Orthorhombic Cr2Zn2CoNi from first principles

This crystal was modelled from CrIrNi (P21/m) by making a 1 + 1 superlattice of Ni and Co (010) planes (on the ordered crystal's own axes), then replacing Ir by Zn.

The geometry is from r2SCAN (VASP, 450 eV cutoff) under symmetry constraints. Values from PBEsol (VASP), the machine-learned potential PET-OMat-S and vdW-DF2 (VASP) follow a separate relaxation.

Computing times, on virtual CPUs of a shared Intel Xeon server
Method | k-points | One run
r2SCAN (VASP) | 10×11×10 | 4.6 min on 12 CPUs
PBEsol (VASP) | 10×11×10 | 92 s on 16 CPUs
vdW-DF2 (VASP) | 10×11×10 | 2.5 min on 12 CPUs
PET-OMat-S | n/a | under 1 s on 1 CPU
One run is the wall time to compute the 6-atom cell from scratch, at fixed geometry with those k-points, plus any analysis of its bands, orbitals and charges, which differs between methods.

The cell's proportions changed by 51% as it relaxed. The properties listed below are for a state with no moment on Co, Cr or Ni. Optical values are for the mean permittivity over polarisations, from direct transitions, broadened by 0.1 eV or more, and lack excitons, local fields and phonons. They have a k-mesh of their own (16×18×16), which can leave them a few per cent off. Free electrons have Gaussian fillings of 0.2 eV here, and an assumed damping of 0.1 eV. In tests on known metals, the reflectance of orange or red light was typically 5 points off, but up to 30 in coloured ones such as copper and gold. In tests on known crystals, the index and extinction at 193 nm were typically 0.1 off, and at times 0.6. vdW-DF2 is the second nonlocal van der Waals functional, made for molecules. A review of the runs doubts the formation energy from r2SCAN (VASP), as a missing or small moment may come from starting with too little spin, or none.

Formation energy (eV/atom): r2SCAN gives 0.165, PBEsol gives 0.011, PET-OMat-S gives 0.035
Volume per atom (Å³): r2SCAN gives 11.56, PBEsol gives 11.46, PET-OMat-S gives 12.00, vdW-DF2 gives 12.89
Reflectance at 589 nm (%): r2SCAN gives 63.8, PBEsol gives 65.1
Refractive index at 589 nm: r2SCAN gives 3.79, PBEsol gives 3.72
Extinction coefficient at 193 nm: r2SCAN gives 2.16, PBEsol gives 2.11
Bulk modulus (GPa): PET-OMat-S gives 153

It has no band gap in r2SCAN, and the states at the Fermi level are mainly Cr d and Co d.

At 0 K, PET-OMat-S finds no imaginary vibration in a supercell of 48 atoms. In r2SCAN it is unstable against its elements.

The crystal is orthorhombic (Amm2). Its primitive cell in POSCAR format:
Cr2Zn2CoNi
1.0
0 0 3.7304
3.8062 0 0
-1.9032 4.8865 0
Cr Co Ni Zn
2 1 1 2
Direct
0.75 0.939 0.878
0.25 0.0675 0.1351
0.75 0.5766 0.1532
0.25 0.4172 0.8344
0.75 0.2498 0.4997
0.25 0.7498 0.4996